Relaxed structures from a DFT study of P on O's site in MgO (Fm-3m)

They can include metastable forms and reference structures, such as a clean host or a free molecule. Learned potentials proposed many of the starting structures, and made any amorphous part.

A periodic cell (Mg39O38P, charge -1), relaxed in r2SCAN:
78
Lattice="-6.306 4.204 6.306 -6.306 -6.306 4.204 6.306 4.204 6.306" pbc="T T T"
O -2.115 -2.119 2.095
O -0.078 -0.078 2.103
Mg -2.118 -0.025 2.107
Mg -4.202 -4.205 4.042
O -4.202 -2.022 4.123
Mg -6.296 -6.289 4.217
Mg -2.109 -2.113 4.216
Mg -4.202 0.017 4.174
O -2.109 0.01 4.2
Mg 0.011 0.016 4.188
O -4.203 2.086 4.189
Mg -2.118 2.109 4.228
O -0.077 2.108 4.283
Mg 2.098 2.108 4.365
O -4.202 4.125 6.228
Mg -6.469 -4.199 6.3
P -4.202 -4.203 6.306
O -6.385 -2.021 6.301
O -2.02 -2.021 6.302
Mg -4.202 -1.94 6.299
Mg -6.33 0.021 6.293
O -4.203 0.039 6.293
Mg -2.076 0.02 6.294
O 0.016 0.02 6.311
O -6.29 2.098 6.323
Mg -4.203 2.088 6.292
O -2.116 2.098 6.323
Mg -0.024 2.115 6.324
O 2.103 2.116 6.344
O 0.01 4.209 6.313
O 4.197 4.209 6.313
O -8.415 -2.103 8.399
Mg -6.295 -2.112 8.392
Mg -2.112 -2.116 8.392
Mg -8.383 -0.008 8.388
O -6.29 0.009 8.388
Mg -4.203 0.018 8.417
O -2.116 0.008 8.388
Mg -0.023 -0.009 8.389
Mg -6.329 2.086 8.417
O -4.203 2.067 8.417
Mg -2.077 2.086 8.418
O 0.016 2.086 8.401
Mg 2.104 2.115 8.393
Mg -4.204 4.046 8.406
O -2.021 4.127 8.409
Mg 0.02 4.18 8.412
O 2.104 4.221 8.388
O -4.204 -2.018 8.485
O -8.327 -0.001 10.429
O -0.081 0 10.429
Mg -8.414 -2.087 10.522
Mg -4.202 -2.071 10.523
Mg -6.287 -0.003 10.483
O -4.203 0.021 10.523
Mg -2.12 -0.003 10.481
O -6.296 2.096 10.511
Mg -4.203 2.091 10.536
O -2.11 2.097 10.511
Mg 0.01 2.091 10.521
Mg -2.112 4.222 10.493
O 0.01 4.214 10.506
Mg 0.019 6.314 10.536
O -4.204 4.13 10.591
O -2.019 6.311 10.588
Mg -8.243 0.002 12.61
O -6.261 0.003 12.611
Mg -4.203 0.003 12.611
O -2.144 0.002 12.611
Mg -6.287 2.131 12.605
O -4.203 2.091 12.629
Mg -2.119 2.131 12.605
Mg -4.203 4.196 12.626
O -2.116 4.224 12.616
Mg -2.077 6.319 12.628
O -6.296 2.102 14.705
Mg -4.203 2.076 14.698
O -4.203 4.195 14.675

A periodic cell (Mg39O38P, charge +1, atomic moments summing to 1.3 μB), relaxed in r2SCAN:
78
Lattice="-6.306 4.204 6.306 -6.306 -6.306 4.204 6.306 4.204 6.306" pbc="T T T"
O -2.115 -2.125 2.115
Mg -2.132 -0.034 2.107
O -0.052 -0.049 2.096
Mg -4.238 -4.252 3.971
O -4.204 -2.11 4.208
Mg -2.102 -2.105 4.218
Mg -4.204 0.019 4.184
O -2.107 0.008 4.202
Mg 0.002 0.008 4.187
O -4.2 2.097 4.195
Mg -2.121 2.109 4.218
O 0.006 2.108 4.196
Mg 2.139 2.154 4.434
Mg -6.542 -4.242 6.269
P -4.203 -4.202 6.305
O -6.303 -2.105 6.302
O -2.048 -2.048 6.309
Mg -4.162 -1.872 6.343
Mg -6.322 0.021 6.295
Mg -2.068 0.036 6.294
O 0.015 0.028 6.29
O -4.201 0.06 6.299
O -6.299 2.1 6.32
Mg -4.201 2.089 6.28
O -2.094 2.114 6.311
Mg -0.012 2.118 6.327
O -4.208 4.155 6.254
O 0.002 4.208 6.313
O 4.197 4.205 6.314
Mg 6.295 4.199 6.298
O 2.107 2.115 6.366
O -8.407 -2.101 8.398
Mg -6.301 -2.105 8.402
Mg -2.089 -2.092 8.412
Mg -8.394 -0.011 8.384
O -6.311 -0.007 8.4
Mg -4.205 0.017 8.43
O -2.107 0.007 8.391
Mg -0.028 -0.003 8.375
O -4.205 2.046 8.412
Mg -6.337 2.071 8.417
Mg -2.083 2.086 8.415
O 0.002 2.1 8.414
Mg 2.101 2.109 8.404
Mg -4.243 3.978 8.368
O -2.103 4.212 8.409
Mg 0.022 4.187 8.414
O 2.1 4.196 8.414
O -4.197 -2.048 8.457
Mg -8.411 -2.094 10.513
Mg -4.202 -2.066 10.54
O -8.411 -0.001 10.515
Mg -6.284 -0.002 10.492
O -4.206 0.01 10.516
Mg -2.131 -0.001 10.477
O -0.044 -0.007 10.464
O -6.299 2.098 10.509
Mg -4.202 2.088 10.527
O -2.107 2.107 10.509
Mg 0.001 2.093 10.517
O -4.202 4.216 10.503
Mg -2.101 4.218 10.5
O 0.007 4.204 10.508
Mg 0.031 6.311 10.54
O -2.055 6.318 10.553
Mg -8.17 0.043 12.646
O -6.237 0.004 12.614
Mg -4.203 0.002 12.611
O -2.169 0.001 12.607
Mg -6.274 2.141 12.604
O -4.2 2.114 12.603
Mg -2.122 2.124 12.603
Mg -4.2 4.201 12.613
O -2.101 4.21 12.603
Mg -2.072 6.314 12.643
O -6.296 2.106 14.703
Mg -4.204 2.071 14.681
O -4.207 4.195 14.651

A periodic cell (Mg39O38P, charge +3), relaxed in r2SCAN:
78
Lattice="-6.306 4.204 6.306 -6.306 -6.306 4.204 6.306 4.204 6.306" pbc="T T T"
O -2.153 -2.124 2.136
Mg -2.181 0.01 2.105
O -0.207 0.008 2.106
Mg -4.205 -4.229 4.049
O -4.19 2.109 4.15
O -4.209 -2.151 4.249
Mg -2.139 -2.084 4.225
Mg -4.193 -0.002 4.177
O -2.13 0.026 4.221
Mg -0.077 0.035 4.176
Mg -2.102 2.128 4.174
O 0.065 2.112 4.16
Mg 2.149 2.292 4.422
Mg -4.101 1.975 6.125
Mg -6.465 -4.216 6.3
O -6.258 -2.135 6.305
O -2.116 -2.06 6.309
Mg -4.2 -1.962 6.304
Mg -6.266 0.02 6.35
O -4.192 0.012 6.293
Mg -2.07 0.026 6.303
O 0.034 0.056 6.255
O -2.094 2.147 6.316
Mg -0.012 2.142 6.324
O -0.031 4.221 6.339
O 2.105 2.144 6.357
O -6.197 2.227 6.421
Mg -4.908 3.556 7.713
O -8.397 -2.092 8.377
Mg -6.315 -2.095 8.399
O -4.202 -2.068 8.386
Mg -2.109 -2.044 8.391
Mg -8.43 -0.02 8.405
O -6.333 -0.027 8.43
Mg -4.203 -0.006 8.422
O -2.08 0.018 8.407
Mg -0.004 0.052 8.362
O -4.193 1.986 8.422
Mg -2.118 2.075 8.427
Mg 2.088 2.119 8.416
O -0.03 2.151 8.428
Mg 0.073 4.232 8.434
O 2.096 4.208 8.42
Mg -6.484 1.954 8.515
O -2.158 4.382 8.574
P -3.707 4.965 8.894
O -10.512 -2.104 10.301
Mg -0.183 -1.993 10.314
Mg -8.427 -2.08 10.441
O -4.033 4.39 10.444
O -2.155 -2.062 10.491
Mg -6.291 -0.011 10.527
O -4.211 0.012 10.513
Mg -2.138 0.04 10.506
O 0.036 0.003 10.543
O -6.3 2.139 10.512
Mg -4.189 2.076 10.485
Mg 0.018 2.099 10.524
O -2.092 2.159 10.511
O 0.053 4.237 10.545
Mg 0.06 6.358 10.527
Mg -4.217 -2.045 10.553
O -8.445 -0.003 10.586
O -1.998 6.371 10.605
Mg -1.923 4.234 10.675
O -6.245 0.036 12.616
Mg -4.194 0.032 12.598
O -2.143 0.039 12.597
Mg -2.099 2.127 12.608
Mg -6.252 2.183 12.582
O -4.186 2.187 12.552
O -2.06 4.247 12.648
Mg -8.178 0.193 12.665
Mg -4.18 4.264 12.662
Mg -2.077 6.358 12.67
Mg -4.203 2.114 14.623
O -6.316 2.154 14.643
O -4.216 4.232 14.678

A periodic cell (Mg39O38P, atomic moments summing to 0.6 μB), relaxed in r2SCAN:
78
Lattice="-6.306 4.204 6.306 -6.306 -6.306 4.204 6.306 4.204 6.306" pbc="T T T"
O -2.11 -2.113 2.111
Mg -2.116 -0.02 2.108
O -0.037 -0.035 2.098
Mg -4.237 -4.251 4.003
Mg -6.306 -6.297 4.206
O -4.205 -2.086 4.186
Mg -2.112 -2.117 4.224
Mg -4.203 0.013 4.184
O -2.107 0.005 4.2
Mg 0.012 0.02 4.181
O -4.199 2.091 4.188
Mg -2.114 2.109 4.22
O -0.029 2.112 4.233
Mg 2.138 2.154 4.402
O -4.202 4.135 6.234
Mg -6.502 -4.171 6.27
P -4.202 -4.203 6.304
O -2.063 -2.062 6.307
O -6.379 -2.025 6.305
Mg -4.234 -1.903 6.345
Mg -6.337 0.028 6.297
Mg -2.082 0.017 6.292
O 0.01 0.015 6.294
O -4.207 0.051 6.298
O -6.293 2.104 6.326
Mg -4.2 2.087 6.283
O -2.101 2.099 6.31
Mg -0.014 2.113 6.318
O 0.009 4.207 6.31
O 4.198 4.208 6.317
O 2.105 2.116 6.357
O -8.414 -2.101 8.401
Mg -6.307 -2.102 8.4
Mg -2.099 -2.106 8.403
Mg -8.391 -0.006 8.393
O -6.304 0.008 8.401
Mg -4.205 0.02 8.428
O -2.113 0.002 8.385
Mg -0.026 -0.007 8.379
Mg -6.324 2.089 8.419
O -4.199 2.056 8.413
Mg -2.069 2.078 8.414
O 0.02 2.084 8.405
Mg 2.105 2.107 8.403
Mg -4.172 4.01 8.365
O -2.027 4.132 8.407
Mg 0.027 4.172 8.412
O 2.106 4.203 8.406
O -4.204 -2.029 8.477
O -0.072 -0.002 10.436
Mg -8.404 -2.097 10.515
Mg -4.203 -2.068 10.535
O -8.376 -0.005 10.478
Mg -6.291 -0.002 10.492
O -4.206 0.015 10.523
Mg -2.127 -0.001 10.478
O -6.299 2.102 10.511
Mg -4.203 2.094 10.527
O -2.112 2.101 10.51
Mg 0.002 2.095 10.52
O -4.201 4.193 10.525
Mg -2.102 4.216 10.497
O 0.012 4.209 10.508
Mg 0.027 6.312 10.539
O -2.028 6.313 10.581
Mg -8.21 -0.028 12.644
O -6.25 -0.001 12.613
Mg -4.203 0.002 12.611
O -2.156 0.006 12.608
Mg -6.289 2.126 12.603
O -4.206 2.108 12.611
Mg -2.126 2.139 12.605
Mg -4.205 4.204 12.614
O -2.119 4.227 12.612
Mg -2.074 6.318 12.638
O -6.297 2.103 14.7
Mg -4.202 2.072 14.686
O -4.205 4.194 14.661

A periodic cell (Mg39O38P, charge +2, atomic moments summing to 0.6 μB), relaxed in r2SCAN:
78
Lattice="-6.306 4.204 6.306 -6.306 -6.306 4.204 6.306 4.204 6.306" pbc="T T T"
O -2.108 -2.124 2.129
Mg -2.128 -0.03 2.105
O -0.04 -0.041 2.064
Mg -4.207 -4.273 4.085
Mg -0.051 0.058 4.146
Mg -2.099 -2.104 4.218
Mg -4.204 -0.007 4.198
O -2.111 0.001 4.199
O -4.202 2.093 4.18
Mg -2.132 2.116 4.215
O -0.035 2.145 4.22
O -4.202 -2.171 4.272
Mg 2.112 2.38 4.575
Mg -4.202 2.024 6.222
O -4.206 4.12 6.208
Mg -6.561 -4.177 6.272
O -6.323 -2.105 6.303
O -2.077 -2.094 6.304
Mg -6.326 0.005 6.292
O -4.203 0.009 6.295
Mg -2.079 0.01 6.293
O 0.057 0.031 6.253
O -6.295 2.088 6.315
O -2.109 2.093 6.311
Mg -0.036 2.113 6.345
O 0.013 4.202 6.314
O 4.19 4.2 6.313
Mg -4.2 -1.965 6.356
O 2.103 2.101 6.424
P -4.2 -4.538 6.646
Mg -4.228 3.832 8.134
O -8.422 -2.089 8.387
Mg -6.335 -2.082 8.405
Mg -2.068 -2.077 8.407
Mg -8.402 -0.005 8.416
O -6.328 -0.007 8.4
Mg -4.202 -0.007 8.409
O -2.078 0 8.398
Mg -0.005 -0.002 8.413
O -4.201 1.991 8.42
Mg -6.347 2.056 8.411
Mg -2.063 2.07 8.41
O 0.009 2.083 8.432
O -2.062 4.185 8.37
Mg 0.036 4.176 8.412
O 2.108 4.183 8.44
O -4.201 -2.006 8.479
Mg 2.105 2.099 8.459
O -4.204 4.716 10.005
Mg -8.386 -2.109 10.49
Mg -0.029 -2.114 10.484
O -8.395 -0.004 10.532
Mg -6.284 -0.012 10.488
O -4.203 -0.017 10.529
Mg -2.123 -0.013 10.485
O -0.016 -0.006 10.523
Mg -4.202 1.958 10.505
O -6.25 2.148 10.496
O -2.153 2.147 10.496
Mg 0 2.101 10.522
O 0.009 4.205 10.505
Mg -2.052 4.262 10.451
O -2.054 6.35 10.544
Mg 0.034 6.32 10.526
Mg -4.204 -2.035 10.599
Mg -8.147 0.046 12.591
O -6.226 0.014 12.602
Mg -4.203 -0.008 12.63
O -2.179 0.015 12.601
Mg -2.137 2.149 12.592
Mg -6.266 2.152 12.593
O -4.202 2.173 12.558
O -2.157 4.232 12.561
Mg -2.06 6.314 12.655
Mg -4.204 4.231 12.758
O -6.29 2.118 14.694
Mg -4.204 2.077 14.687
O -4.204 4.192 14.73

A periodic cell (Mg39O38P, charge +2, atomic moments summing to 2.1 μB), relaxed in r2SCAN:
78
Lattice="-6.306 4.204 6.306 -6.306 -6.306 4.204 6.306 4.204 6.306" pbc="T T T"
O -2.102 -2.111 2.114
Mg -2.133 -0.025 2.109
O 0.002 0.007 2.104
Mg -4.203 -4.207 3.94
O -4.203 -2.108 4.209
Mg -2.096 -2.1 4.206
Mg -4.203 0.038 4.179
O -2.105 0.009 4.204
Mg -0.004 0.003 4.199
O -4.203 2.117 4.211
Mg -2.133 2.112 4.229
O 0.003 2.107 4.198
Mg 2.103 2.11 4.465
Mg -6.573 -4.201 6.305
P -4.203 -4.202 6.305
O -6.304 -2.104 6.301
O -2.102 -2.104 6.301
Mg -4.203 -1.838 6.296
Mg -6.328 0.036 6.295
Mg -2.077 0.036 6.294
O 0.002 0.014 6.29
O -4.203 0.075 6.295
O -6.305 2.118 6.316
Mg -4.203 2.098 6.291
O -2.1 2.119 6.316
Mg -0.021 2.114 6.338
O 0.006 4.205 6.31
O 4.201 4.205 6.31
O 2.103 2.113 6.378
O -8.412 -2.098 8.401
Mg -6.311 -2.104 8.405
O -4.203 -2.108 8.396
Mg -2.095 -2.103 8.405
Mg -8.384 -0.007 8.373
O -6.305 -0.012 8.395
Mg -4.203 0.008 8.42
O -2.1 -0.012 8.395
Mg -0.022 -0.007 8.373
O -4.203 2.031 8.415
Mg -6.328 2.071 8.416
Mg -2.078 2.071 8.416
O 0.001 2.093 8.421
Mg 2.103 2.118 8.4
Mg -4.203 3.943 8.415
O -2.102 4.21 8.41
Mg 0.034 4.179 8.415
O 2.103 4.198 8.419
O -10.509 -2.091 10.519
Mg -8.401 -2.096 10.51
Mg -4.203 -2.076 10.543
Mg -0.005 -2.096 10.51
O -8.408 -0.001 10.513
Mg -6.273 -0.006 10.482
O -4.203 -0.01 10.5
Mg -2.133 -0.005 10.482
O 0.003 0 10.513
O -6.301 2.098 10.507
Mg -4.203 2.068 10.532
O -2.105 2.098 10.507
Mg -0.004 2.104 10.512
O -4.202 4.215 10.502
Mg -2.096 4.207 10.505
O 0.005 4.212 10.51
O -2.102 6.311 10.504
Mg 0.033 6.316 10.535
Mg -8.139 0.002 12.61
O -6.225 0.002 12.61
Mg -4.203 0.002 12.611
O -2.181 0.002 12.611
Mg -6.272 2.131 12.602
O -4.203 2.113 12.598
Mg -2.133 2.131 12.602
Mg -4.203 4.192 12.617
O -2.101 4.218 12.596
Mg -2.078 6.318 12.644
O -4.203 4.198 14.639
O -6.3 2.106 14.707
Mg -4.203 2.081 14.678

A periodic cell (Mg39O38P, charge +5), relaxed in r2SCAN:
78
Lattice="-6.306 4.204 6.306 -6.306 -6.306 4.204 6.306 4.204 6.306" pbc="T T T"
O -2.123 -2.099 2.12
Mg -2.142 0.007 2.095
O -0.063 0.025 2.096
Mg -4.21 -4.213 4.046
Mg -2.131 -2.024 4.145
O -4.197 -2.157 4.246
Mg -4.183 0.018 4.188
O -2.128 0.029 4.203
Mg -0.122 0.03 4.189
O -4.187 2.127 4.184
Mg -2.143 2.118 4.198
O -0.061 2.12 4.171
Mg 1.769 2.41 4.559
Mg -4.194 2.048 6.222
Mg -6.488 -4.199 6.289
O -6.282 -2.132 6.291
O -2.121 -2.042 6.285
Mg -4.215 -1.933 6.284
Mg -6.266 0.035 6.336
O -4.203 0.037 6.291
Mg -2.1 0.044 6.287
O 0.032 0.06 6.258
O -6.334 2.124 6.276
O -0.025 4.208 6.325
Mg -0.097 2.126 6.405
O 2.095 2.12 6.38
O -2.133 2.162 6.355
Mg -4.542 3.858 8.088
O -8.431 -2.086 8.38
O -4.218 -2.069 8.36
Mg -6.384 -2.04 8.368
Mg -2.121 -2.001 8.369
Mg -8.418 0.004 8.395
O -6.319 0 8.392
Mg -4.208 0.003 8.391
O -2.093 0.001 8.393
Mg -0.013 0.009 8.393
Mg -6.394 2.034 8.424
O -4.22 2.044 8.417
Mg -2.121 1.995 8.426
O -0.049 2.142 8.446
Mg 2.087 2.118 8.432
Mg 0.121 4.21 8.417
O 2.119 4.202 8.423
O -2.286 4.389 8.576
P -3.262 5.378 9.327
O -4.048 4.427 10.313
O -2.288 6.163 10.292
Mg -8.422 -2.088 10.401
O -2.13 -2.138 10.446
Mg -0.086 -2.098 10.412
Mg -6.228 -0.021 10.428
O -10.521 -2.08 10.461
O -8.426 -0.002 10.475
O -4.194 -0.018 10.49
Mg -2.114 -0.02 10.495
O 0.032 -0.028 10.54
Mg -4.204 1.986 10.505
Mg 0.051 2.039 10.516
O -6.289 2.136 10.505
O -2.112 2.072 10.502
O 0.04 4.224 10.504
Mg 0.124 6.321 10.492
Mg -4.188 -2.034 10.585
Mg -1.843 3.957 10.746
Mg -8.028 0.335 12.296
O -6.215 0.004 12.598
Mg -4.175 0.016 12.605
O -2.146 0.001 12.588
Mg -2.131 2.07 12.64
Mg -6.216 2.219 12.59
O -4.189 2.177 12.553
O -2.104 4.236 12.625
Mg -4.198 4.242 12.713
Mg -2.11 6.323 12.728
O -6.349 2.081 14.659
Mg -4.212 2.106 14.672
O -4.228 4.212 14.697

A periodic cell (Mg39O38P, charge +4, atomic moments summing to 0.6 μB), relaxed in r2SCAN:
78
Lattice="-6.306 4.204 6.306 -6.306 -6.306 4.204 6.306 4.204 6.306" pbc="T T T"
O -2.147 -2.117 2.138
Mg -2.168 0.012 2.105
O -0.164 0.047 2.131
Mg -4.205 -4.212 4.045
Mg -2.144 -2.075 4.221
Mg -4.187 0.004 4.173
O -2.129 0.029 4.221
Mg -0.099 0.035 4.191
O -4.188 2.12 4.156
Mg -2.101 2.128 4.173
O 0.072 2.113 4.162
O -4.21 -2.149 4.251
Mg 2.089 2.315 4.45
Mg -4.084 1.973 6.118
Mg -6.474 -4.196 6.299
O -6.258 -2.127 6.303
O -2.129 -2.061 6.302
Mg -4.21 -1.93 6.294
O -4.193 0.026 6.297
Mg -2.069 0.027 6.303
O 0.037 0.054 6.258
O -2.089 2.148 6.321
Mg -0.017 2.139 6.337
O -0.027 4.217 6.343
Mg -6.261 0.028 6.359
O 2.105 2.13 6.36
O -6.198 2.249 6.422
Mg -4.939 3.534 7.689
O -8.397 -2.091 8.377
Mg -6.318 -2.086 8.396
O -4.209 -2.069 8.37
Mg -2.126 -2.045 8.375
Mg -8.427 -0.018 8.407
O -6.327 -0.024 8.432
Mg -4.201 0.001 8.422
O -2.082 0.011 8.406
Mg -0.004 0.049 8.363
O -4.181 2.017 8.438
Mg -2.106 2.043 8.428
Mg 2.093 2.121 8.42
O -0.028 2.151 8.432
Mg 0.104 4.22 8.43
O 2.109 4.206 8.42
Mg -6.49 1.942 8.533
O -2.202 4.345 8.579
P -3.644 4.92 8.954
Mg -0.196 -1.979 10.301
O -10.487 -2.071 10.35
Mg -8.409 -2.084 10.417
O -4.029 4.356 10.399
O -2.153 -2.081 10.479
Mg -6.278 -0.019 10.523
O -4.206 0.006 10.511
Mg -2.137 0.034 10.507
O 0.034 0.003 10.541
Mg -4.191 2.044 10.5
O -6.298 2.138 10.519
Mg 0.023 2.092 10.523
O -2.092 2.155 10.514
O 0.057 4.247 10.543
O -2.089 6.325 10.513
Mg 0.064 6.353 10.512
Mg -4.212 -2.042 10.56
O -8.442 -0.005 10.593
Mg -1.888 4.188 10.707
O -6.239 0.02 12.614
Mg -4.186 0.029 12.603
O -2.141 0.035 12.597
Mg -8.148 0.217 12.605
Mg -2.102 2.121 12.616
Mg -6.242 2.188 12.584
O -4.183 2.186 12.556
O -2.063 4.256 12.65
Mg -4.184 4.252 12.691
Mg -2.091 6.354 12.675
O -6.326 2.134 14.644
Mg -4.202 2.112 14.637
O -4.214 4.226 14.687

A periodic cell (Mg80O79P, charge -1), relaxed in r2SCAN:
160
Lattice="-4.204 8.408 8.408 -8.408 8.408 -4.204 -4.204 -8.408 8.408" pbc="T T T"
Mg -8.436 6.282 -2.102
O -6.306 6.254 -2.102
O -8.494 8.32 -2.105
O -4.202 2.102 -0.014
Mg -2.121 2.102 -0.033
O -10.508 4.206 0
Mg -8.406 4.204 0.002
O -6.301 4.196 0.001
Mg -4.203 4.204 -0.002
O -8.413 6.289 0.004
Mg -6.307 6.282 0.028
Mg -8.4 8.417 -0.012
Mg -6.303 0.003 2.111
O -4.205 -0.002 2.1
Mg -2.124 -0.028 2.097
O -10.503 2.102 2.055
Mg -8.375 2.102 2.084
O -6.275 2.102 2.08
Mg -4.205 2.102 2.094
O -2.149 2.102 2.095
Mg -10.505 4.232 2.08
O -8.398 4.207 2.088
Mg -6.303 4.201 2.111
O -4.205 4.206 2.1
O -10.51 6.33 2.078
Mg -8.408 6.306 2.102
O -6.306 6.282 2.126
Mg -10.513 8.411 2.093
O -8.419 8.404 2.117
Mg -6.311 8.38 2.124
O -10.541 10.51 2.124
Mg -8.442 10.51 2.121
Mg -10.513 12.609 2.093
Mg -10.506 2.102 4.04
O -10.507 -0.087 4.119
O -8.318 2.102 4.122
O -10.507 4.291 4.119
Mg -6.306 -2.096 4.21
O -4.204 -2.102 4.204
Mg -2.102 -2.095 4.199
Mg -12.6 0.01 4.212
Mg -8.415 0.009 4.217
O -6.286 -0.002 4.206
Mg -4.204 -0.005 4.204
O -2.121 -0.002 4.203
Mg -6.281 2.102 4.183
O -4.204 2.102 4.204
Mg -2.127 2.102 4.225
Mg -12.6 4.194 4.212
Mg -8.415 4.194 4.217
O -6.287 4.205 4.206
Mg -4.204 4.209 4.204
O -2.122 4.205 4.203
Mg -10.51 6.33 4.176
O -8.403 6.323 4.201
Mg -6.306 6.299 4.21
O -4.204 6.306 4.204
O -10.515 8.415 4.204
Mg -8.411 8.408 4.203
O -6.309 8.406 4.205
O -12.614 10.51 4.218
Mg -10.522 10.51 4.208
O -8.423 10.51 4.203
O -10.515 12.605 4.204
Mg -6.297 -4.207 6.304
O -4.203 -4.203 6.287
Mg -8.381 -2.126 6.307
O -6.282 -2.126 6.306
Mg -4.199 -2.109 6.306
Mg -10.511 -0.166 6.306
O -8.322 -0.087 6.309
Mg -6.284 -0.028 6.311
O -4.203 -0.002 6.309
Mg -12.777 2.103 6.301
P -10.509 2.101 6.307
Mg -8.244 2.101 6.31
O -6.259 2.102 6.314
Mg -4.203 2.102 6.314
Mg -6.284 4.232 6.311
O -4.203 4.206 6.309
O -12.698 4.291 6.303
O -8.323 4.291 6.309
Mg -10.511 4.37 6.305
Mg -12.64 6.33 6.305
Mg -8.381 6.33 6.307
O -6.282 6.33 6.306
Mg -4.199 6.312 6.307
O -10.511 6.357 6.306
O -12.613 8.415 6.311
Mg -10.51 8.416 6.306
O -8.408 8.415 6.302
Mg -6.297 8.411 6.304
Mg -12.609 10.51 6.317
O -10.51 10.51 6.306
Mg -8.411 10.51 6.295
O -12.613 12.605 6.311
Mg -10.51 12.603 6.306
O -8.408 12.605 6.302
O -4.287 -6.306 8.319
O -6.321 -4.201 8.398
O -8.405 -2.119 8.413
Mg -6.306 -2.102 8.408
O -4.208 -2.085 8.403
Mg -8.421 0.01 8.4
O -6.292 -0.004 8.418
Mg -4.206 0 8.411
Mg -6.288 2.102 8.441
Mg -12.604 4.194 8.396
Mg -8.421 4.194 8.4
O -6.292 4.207 8.418
Mg -4.206 4.204 8.411
O -12.617 6.323 8.411
Mg -10.511 6.329 8.436
O -8.405 6.323 8.413
Mg -6.307 6.306 8.408
O -4.208 6.289 8.404
O -14.712 8.406 8.408
Mg -12.61 8.408 8.41
O -10.505 8.415 8.409
Mg -8.407 8.408 8.406
O -6.321 8.405 8.398
Mg -14.706 10.51 8.408
O -12.598 10.51 8.41
Mg -10.499 10.51 8.405
O -10.513 -0.088 8.494
O -12.702 2.102 8.492
O -8.326 2.102 8.498
O -10.514 4.291 8.494
Mg -10.515 2.102 8.573
Mg -6.328 -4.176 10.505
Mg -8.414 -2.096 10.51
O -6.33 -2.078 10.511
O -8.41 -0.002 10.53
Mg -6.315 0.002 10.513
Mg -8.388 2.102 10.535
O -6.284 2.102 10.541
O -12.623 4.207 10.525
Mg -10.515 4.232 10.532
O -8.41 4.205 10.53
Mg -6.315 4.201 10.513
O -14.714 6.282 10.486
Mg -12.612 6.306 10.51
O -10.51 6.33 10.534
Mg -8.414 6.299 10.51
O -6.33 6.282 10.511
Mg -14.709 8.38 10.489
O -12.602 8.405 10.496
O -10.518 2.102 10.558
Mg -6.306 -2.109 12.607
Mg -8.408 -0.005 12.612
Mg -10.519 2.102 12.613
O -8.408 2.102 12.612
Mg -12.615 4.204 12.611
O -10.513 4.206 12.613
Mg -8.408 4.209 12.612
Mg -14.714 6.282 12.585
O -12.607 6.289 12.609
O -8.407 -0.002 14.695
O -10.532 2.102 14.684
Mg -8.429 2.102 14.689
